Orthorhombic InCr3Ga2O9 from first principles

The starting structure is that of InMnO3 (Cmc21), with Mn replaced by Cr, and the In on one of its sites replaced by Ga.

VASP relaxed the atoms and the lattice in PBE+U, with PBE PAW potentials (O, Cr_pv, Ga_d, In_d), a 520 eV cutoff, Gaussian smearing of 0.05 eV, U = 3.7 eV on Cr d and 5×5×2 k-points along the computed cell's own vectors. r2SCAN was run once at that geometry, with no U, from the same starting spins. Its potential for Cr has the 3p shell in the core. The spins are collinear and spin–orbit coupling is left out, so no moment has an orbital part. An atom's moment is the part within a sphere round it, so the atoms' moments needn't add up to the cell's. In a test, such moments on V to Ni lay typically 0.2 to 0.4 μB from measured ordered moments. In a test, a search of spin orders like the one below ended with antiparallel spins for three in four known antiferromagnets, and with parallel ones for seven in eight ferromagnets.

Computing times, on virtual CPUs of a shared Intel Xeon server
Method | k-points | Work | Runs | Total CPU time
PBE+U (VASP) | 5×5×2 | 1 cell of 30 atoms, relaxed | 6 | 10 h
r2SCAN (VASP) | 5×5×2 | 1 cell of 30 atoms, fixed geometry | 1 | 2 h
A total includes any relaxation, mostly from another method's geometry, and further runs for band edges, spin states, other properties or references, whose cells and meshes can differ.

In a metal, r2SCAN tends to overstate moments. The PBE+U formation energy is against the pure elements, each relaxed by the same method but with no U on Cr. It includes the fitted corrections of Wang et al. (2021) that the Materials Project uses: −0.687 eV for each O and −1.999 eV for each Cr. In a test on known compounds, such values lay typically 0.05 eV per atom from measured enthalpies, and over 0.18 in one case of ten. It doesn't show whether the crystal is stable against other compounds.

The crystal is orthorhombic (Cmcm). Its 30-atom cell in fractional coordinates:
a, b, c = 5.642, 5.642, 12.032 Å; α, β, γ = 90°, 90°, 61.83°
O 0.4923 0.5077 0.5072
O 0.5077 0.4923 0.0072
O 0.8763 0.8203 0.5072
O 0.1797 0.1237 0.5072
O 0.1237 0.1797 0.0072
O 0.8203 0.8763 0.0072
O 0.8465 0.1535 0.3373
O 0.154 0.4836 0.3406
O 0.5164 0.846 0.3406
O 0.1535 0.8465 0.8373
O 0.846 0.5164 0.8406
O 0.4836 0.154 0.8406
O 0.1535 0.8465 0.1772
O 0.846 0.5164 0.1739
O 0.4836 0.154 0.1739
O 0.8465 0.1535 0.6772
O 0.154 0.4836 0.6739
O 0.5164 0.846 0.6739
Cr 0.1708 0.4726 0.5072
Cr 0.5274 0.8292 0.5072
Cr 0.17 0.83 0.0072
Cr 0.83 0.17 0.5072
Cr 0.8292 0.5274 0.0072
Cr 0.4726 0.1708 0.0072
Ga 0.8332 0.8332 0.2572
Ga 0.1668 0.1668 0.2572
Ga 0.1668 0.1668 0.7572
Ga 0.8332 0.8332 0.7572
In 0.5 0.5 0.2572
In 0.5 0.5 0.7572

Spin moments in μB, in the same order of atoms:
PBE+U: −0.07 −0.07 −0.07 −0.07 −0.07 −0.07 −0.02 −0.01 −0.01 −0.02 −0.01 −0.01 −0.02 −0.01 −0.01 −0.02 −0.01 −0.01 2.97 2.97 2.92 2.92 2.97 2.97 0.02 0.02 0.02 0.02 0.02 0.02
r2SCAN: −0.03 −0.03 −0.03 −0.03 −0.03 −0.03 0.00 0.00 0.00 0.00 0.00 0.00 0.00 0.00 0.00 0.00 0.00 0.00 2.89 2.89 2.84 2.84 2.89 2.89 0.02 0.02 0.02 0.02 0.02 0.02

Property | Method and value
Net spin moment of the 30-atom cell | PBE+U gives 18.00 μB, r2SCAN gives 18.00 μB
Formation energy | PBE+U gives −2.048 eV/atom
Volume | PBE+U gives 11.25 Å³ per atom

In PBE+U the state given has parallel spins, and no gap or one of under 0.1 eV. Its spins started with sizes of 4 μB on Cr. The crystal was first relaxed from a start with parallel spins, and two other patterns of signs were then tried at that geometry. The first state is the one given. The nearest other had antiparallel spins that cancel, and lay within 1 meV per atom of Cr of it, above or below. So small a difference leaves the true order open. The relaxation kept the symmetry of the atoms and their starting spins. Any distortions of under 0.02 Å were then averaged out. The crystal started in the space group Cmc21 and ended in Cmcm.